Relaxed structures: Sn2Se3

In Sn2Se3, a fraction x of the Se atoms was replaced by S. Every composition used one cell of 10 atoms with 6 of these sites, and the atoms and the lattice relaxed.

Sn2Se3 (C2/m), relaxed in r2SCAN+D3(BJ) (our DFT code):
{"group": "C2/m", "cell": {"a": 6.922, "b": 3.99, "c": 9.689, "beta": 103.65}, "sites": [["Se", "2a", 0, 0, 0], ["Se", "4i", 0.2179, 0, 0.652], ["Sn", "4i", 0.103, 0.5, 0.8089]]}

Sn2Se3 (C2/m), relaxed in BEEF-vdW (VASP):
{"group": "C2/m", "cell": {"a": 7.088, "b": 4.089, "c": 10.116, "beta": 103.28}, "sites": [["Se", "2a", 0, 0, 0], ["Se", "4i", 0.2212, 0, 0.6596], ["Sn", "4i", 0.1045, 0.5, 0.812]]}

Sn2Se3 (C2/m), relaxed in vdW-DF-cx (VASP):
{"group": "C2/m", "cell": {"a": 6.918, "b": 3.999, "c": 9.465, "beta": 104.07}, "sites": [["Se", "2a", 0, 0, 0], ["Se", "4i", 0.2124, 0, 0.6373], ["Sn", "4i", 0.1008, 0.5, 0.8024]]}

Sn2Se3 (C2/m), relaxed in HSE06+D3(BJ) (our DFT code):
{"group": "C2/m", "cell": {"a": 6.831, "b": 3.939, "c": 9.394, "beta": 103.81}, "sites": [["Se", "2a", 0, 0, 0], ["Se", "4i", 0.2157, 0, 0.6436], ["Sn", "4i", 0.1022, 0.5, 0.8054]]}

Sn2Se3 (C2/m), relaxed in LDA (CP2K):
{"group": "C2/m", "cell": {"a": 6.867, "b": 3.965, "c": 9.278, "beta": 104.27}, "sites": [["Se", "2a", 0, 0, 0], ["Se", "4i", 0.212, 0, 0.636], ["Sn", "4i", 0.1004, 0.5, 0.8011]]}

Sn4Se5S (P2/m), relaxed in rVV10 (our DFT code):
{"group": "P2/m", "cell": {"a": 7.073, "b": 4.077, "c": 9.503, "beta": 103.85}, "sites": [["S", "1a", 0, 0, 0], ["Se", "1e", 0.5, 0.5, 0], ["Se", "2m", 0.2137, 0, 0.6417], ["Se", "2n", 0.2841, 0.5, 0.3625], ["Sn", "2m", 0.3971, 0, 0.1987], ["Sn", "2n", 0.0992, 0.5, 0.8078]]}

Sn4Se5S (P2/m), relaxed in HSE06+D3(BJ) (our DFT code):
{"group": "P2/m", "cell": {"a": 6.794, "b": 3.918, "c": 9.31, "beta": 103.8}, "sites": [["S", "1a", 0, 0, 0], ["Se", "1e", 0.5, 0.5, 0], ["Se", "2m", 0.2154, 0, 0.6486], ["Se", "2n", 0.2824, 0.5, 0.3552], ["Sn", "2m", 0.3947, 0, 0.1925], ["Sn", "2n", 0.1011, 0.5, 0.8132]]}

Sn4Se3S3 (P2/m), relaxed in BEEF-vdW (VASP):
{"group": "P2/m", "cell": {"a": 6.948, "b": 4.003, "c": 10.022, "beta": 102.73}, "sites": [["S", "1e", 0.5, 0.5, 0], ["S", "2n", 0.2745, 0.5, 0.3195], ["Se", "1a", 0, 0, 0], ["Se", "2m", 0.2199, 0, 0.6566], ["Sn", "2m", 0.397, 0, 0.1803], ["Sn", "2n", 0.0996, 0.5, 0.8109]]}

Sn4Se3S3 (P2/m), relaxed in vdW-DF-cx (VASP):
{"group": "P2/m", "cell": {"a": 6.78, "b": 3.927, "c": 9.288, "beta": 103.64}, "sites": [["S", "1e", 0.5, 0.5, 0], ["S", "2n", 0.2812, 0.5, 0.3439], ["Se", "1a", 0, 0, 0], ["Se", "2m", 0.2143, 0, 0.6309], ["Sn", "2m", 0.3985, 0, 0.1921], ["Sn", "2n", 0.1018, 0.5, 0.8007]]}

Sn4Se3S3 (P2/m), relaxed in HSE06+D3(BJ) (our DFT code):
{"group": "P2/m", "cell": {"a": 6.697, "b": 3.873, "c": 9.201, "beta": 103.39}, "sites": [["S", "1e", 0.5, 0.5, 0], ["S", "2n", 0.2788, 0.5, 0.3396], ["Se", "1a", 0, 0, 0], ["Se", "2m", 0.2178, 0, 0.6362], ["Sn", "2m", 0.3972, 0, 0.19], ["Sn", "2n", 0.1027, 0.5, 0.8027]]}

Sn2S3 (C2/m), relaxed in r2SCAN+D3(BJ) (our DFT code):
{"group": "C2/m", "cell": {"a": 6.671, "b": 3.845, "c": 9.25, "beta": 103.81}, "sites": [["S", "2a", 0, 0, 0], ["S", "4i", 0.2201, 0, 0.6597], ["Sn", "4i", 0.1033, 0.5, 0.8105]]}

Sn2S3 (C2/m), relaxed in vdW-DF-cx (VASP):
{"group": "C2/m", "cell": {"a": 6.675, "b": 3.846, "c": 9.112, "beta": 104.02}, "sites": [["S", "2a", 0, 0, 0], ["S", "4i", 0.2173, 0, 0.6503], ["Sn", "4i", 0.1024, 0.5, 0.8068]]}

Sn2S3 (C2/m), relaxed in HSE06+D3(BJ) (our DFT code):
{"group": "C2/m", "cell": {"a": 6.604, "b": 3.812, "c": 8.977, "beta": 104.21}, "sites": [["S", "2a", 0, 0, 0], ["S", "4i", 0.2181, 0, 0.6538], ["Sn", "4i", 0.103, 0.5, 0.808]]}
